Relaxed structures: SnSe

A uniaxial stress strained SnSe along [100]. Positive strain is tensile. The atoms and the rest of the lattice relaxed, so that the only stress is the imposed one.

SnSe (Cmcm), unstable to distortion according to a learned potential, relaxed in rVV10 (our DFT code):
{"group": "Cmcm", "cell": {"a": 4.324, "b": 12.0, "c": 4.348}, "sites": [["Se", "4c", 0, 0.3584, 0.25], ["Sn", "4c", 0, 0.1279, 0.25]]}

SnSe (Cmcm), unstable to distortion according to a learned potential, relaxed in vdW-DF-C09 (SIESTA):
{"group": "Cmcm", "cell": {"a": 4.253, "b": 11.669, "c": 4.278}, "sites": [["Se", "4c", 0, 0.3594, 0.25], ["Sn", "4c", 0, 0.1223, 0.25]]}

SnSe (Cmcm), -0.5% uniaxial strain along [100], relaxed in rVV10 (our DFT code):
{"group": "Cmcm", "cell": {"a": 4.302, "b": 11.995, "c": 4.361}, "sites": [["Se", "4c", 0, 0.3584, 0.25], ["Sn", "4c", 0, 0.1277, 0.25]]}

SnSe (Cmcm), -0.5% uniaxial strain along [100], relaxed in vdW-DF-C09 (SIESTA):
{"group": "Cmcm", "cell": {"a": 4.231, "b": 11.674, "c": 4.291}, "sites": [["Se", "4c", 0, 0.3593, 0.25], ["Sn", "4c", 0, 0.1222, 0.25]]}

SnSe (Cmcm), -1% uniaxial strain along [100], relaxed in rVV10 (our DFT code):
{"group": "Cmcm", "cell": {"a": 4.28, "b": 12.006, "c": 4.373}, "sites": [["Se", "4c", 0, 0.3583, 0.25], ["Sn", "4c", 0, 0.1277, 0.25]]}

SnSe (Cmcm), -1% uniaxial strain along [100], relaxed in vdW-DF-C09 (SIESTA):
{"group": "Cmcm", "cell": {"a": 4.21, "b": 11.677, "c": 4.304}, "sites": [["Se", "4c", 0, 0.3592, 0.25], ["Sn", "4c", 0, 0.1221, 0.25]]}

SnSe (Cmcm), -1.5% uniaxial strain along [100], relaxed in rVV10 (our DFT code):
{"group": "Cmcm", "cell": {"a": 4.259, "b": 12.009, "c": 4.386}, "sites": [["Se", "4c", 0, 0.3583, 0.25], ["Sn", "4c", 0, 0.1276, 0.25]]}

SnSe (Cmcm), -1.5% uniaxial strain along [100], relaxed in vdW-DF-C09 (SIESTA):
{"group": "Cmcm", "cell": {"a": 4.189, "b": 11.68, "c": 4.316}, "sites": [["Se", "4c", 0, 0.3592, 0.25], ["Sn", "4c", 0, 0.122, 0.25]]}

SnSe (Cmcm), -1.5% uniaxial strain along [100], other dimensions held, relaxed in rVV10 (our DFT code):
{"group": "Cmcm", "cell": {"a": 4.259, "b": 12.0, "c": 4.349}, "sites": [["Se", "4c", 0, 0.3579, 0.25], ["Sn", "4c", 0, 0.1268, 0.25]]}

SnSe (Cmcm), -1.5% uniaxial strain along [100], other dimensions held, relaxed in vdW-DF-C09 (SIESTA):
{"group": "Cmcm", "cell": {"a": 4.189, "b": 11.673, "c": 4.278}, "sites": [["Se", "4c", 0, 0.3588, 0.25], ["Sn", "4c", 0, 0.1214, 0.25]]}
